Relaxed structures: CuAlCr4S8

Biaxial strain was applied to CuAlCr4S8 in the (001) plane. Positive strain is tensile. The atoms and the rest of the lattice relaxed, so that the only stress is the imposed one.

CuAlCr4S8 (F-43m), -1.5% biaxial strain in the (001) plane, spin-polarized, relaxed in PBE:
{"group": "I-4m2", "cell": {"a": 6.94, "c": 10.103}, "sites": [["Al", "2b", 0, 0, 0.5], ["Cr", "8i", 0, 0.2432, 0.1211], ["Cu", "2d", 0, 0.5, 0.75], ["S", "8i", 0, 0.2363, 0.8866], ["S", "8i", 0, 0.263, 0.364]]}

CuAlCr4S8 (F-43m), -0.75% biaxial strain in the (001) plane, spin-polarized, relaxed in PBE:
{"group": "I-4m2", "cell": {"a": 6.993, "c": 10.034}, "sites": [["Al", "2b", 0, 0, 0.5], ["Cr", "8i", 0, 0.243, 0.1212], ["Cu", "2d", 0, 0.5, 0.75], ["S", "8i", 0, 0.2344, 0.8852], ["S", "8i", 0, 0.2646, 0.3655]]}

CuAlCr4S8 (F-43m), +0.75% biaxial strain in the (001) plane, spin-polarized, relaxed in PBE:
{"group": "I-4m2", "cell": {"a": 7.098, "c": 9.893}, "sites": [["Al", "2b", 0, 0, 0.5], ["Cr", "8i", 0, 0.2424, 0.1215], ["Cu", "2d", 0, 0.5, 0.75], ["S", "8i", 0, 0.2306, 0.8823], ["S", "8i", 0, 0.2676, 0.3685]]}

CuAlCr4S8 (F-43m), +1.5% biaxial strain in the (001) plane, spin-polarized, relaxed in PBE:
{"group": "I-4m2", "cell": {"a": 7.151, "c": 9.821}, "sites": [["Al", "2b", 0, 0, 0.5], ["Cr", "8i", 0, 0.2422, 0.8784], ["Cu", "2c", 0, 0.5, 0.25], ["S", "8i", 0, 0.2287, 0.1192], ["S", "8i", 0, 0.2691, 0.63]]}

CuAlCr4S8 (F-43m), +1.5% biaxial strain in the (001) plane, other dimensions held, spin-polarized, relaxed in PBE:
{"group": "I-4m2", "cell": {"a": 7.151, "c": 9.964}, "sites": [["Al", "2b", 0, 0, 0.5], ["Cr", "8i", 0, 0.2421, 0.8786], ["Cu", "2c", 0, 0.5, 0.25], ["S", "8i", 0, 0.2297, 0.1172], ["S", "8i", 0, 0.2676, 0.6317]]}
